Crystal record: Hf3AlB8 (P6/mmm)

This crystal was built from HfB2 (P6/mmm) by replacing 25% of the Hf by Al in an ordered pattern.

Structure relaxed by PBEsol in the program VASP. Relaxed separately: the machine-learned potential PET-OMAD-S.

Computing times, on virtual CPUs of a shared Intel Xeon server
Method | k-points | One run
PBEsol (VASP) | 9×6×6 | 65 s on 1 CPU
PET-OMAD-S | n/a | under 1 s on 1 CPU
One run is the wall time to compute the 12-atom cell from scratch, at fixed geometry with those k-points, plus any analysis of its bands, orbitals and charges, which differs between methods.

The thermal expansion is from quasi-harmonic theory to first order, for the perfect crystal. Against 85 measured crystals, PBEsol's mean coefficient was typically 8% off in insulators and 12% in metals, mostly too low, and one time in ten a quarter off or more. The phonons were computed in supercells, with k-meshes of their own and a smearing of 0.3 eV. The learned potential's expansion is only a rough guide: typically 10% off PBEsol's, and at times a third or more. A metal's electrons add a small part, which the learned potential leaves out. The heat capacity is that of harmonic phonons and any free electrons at the static lattice, with the work of expansion. Against 97 measured crystals, PBEsol's heat capacity was typically 1.5% off, and one time in ten 5% or more.

Property | Method and value
Formation energy (eV/atom) | PBEsol gives −0.784, PET-OMAD-S gives −0.770
Volume per atom (Å³) | PBEsol gives 9.43, PET-OMAD-S gives 9.46
Mean linear thermal expansion coefficient at 300 K (10⁻⁶/K) | PBEsol gives 5.83, PET-OMAD-S gives 6.12
Heat capacity at constant pressure at 300 K (J/(K·mol of atoms)) | PBEsol gives 16.2, PET-OMAD-S gives 16.6

It has no band gap in PBEsol, and the states at the Fermi level are mainly Hf d and B p.

At 0 K, PBEsol finds no imaginary vibration at the zone centre. Its PBEsol energy of mixing from HfB2 and AlB2 in the P6/mmm structure is +56 meV/atom.

The crystal is hexagonal (P6/mmm). Its primitive cell in POSCAR format:
Hf3AlB8
1.0
0 0 -3.4144
3.0933 -5.3577 0
-3.0933 -5.3577 0
B Al Hf
8 1 3
Direct
0.5 0.835 0.835
0.5 0.835 0.33
0.5 0.33 0.835
0.5 0.3333 0.3333
0.5 0.165 0.67
0.5 0.165 0.165
0.5 0.6667 0.6667
0.5 0.67 0.165
0 0 0
0 0 0.5
0 0.5 0
0 0.5 0.5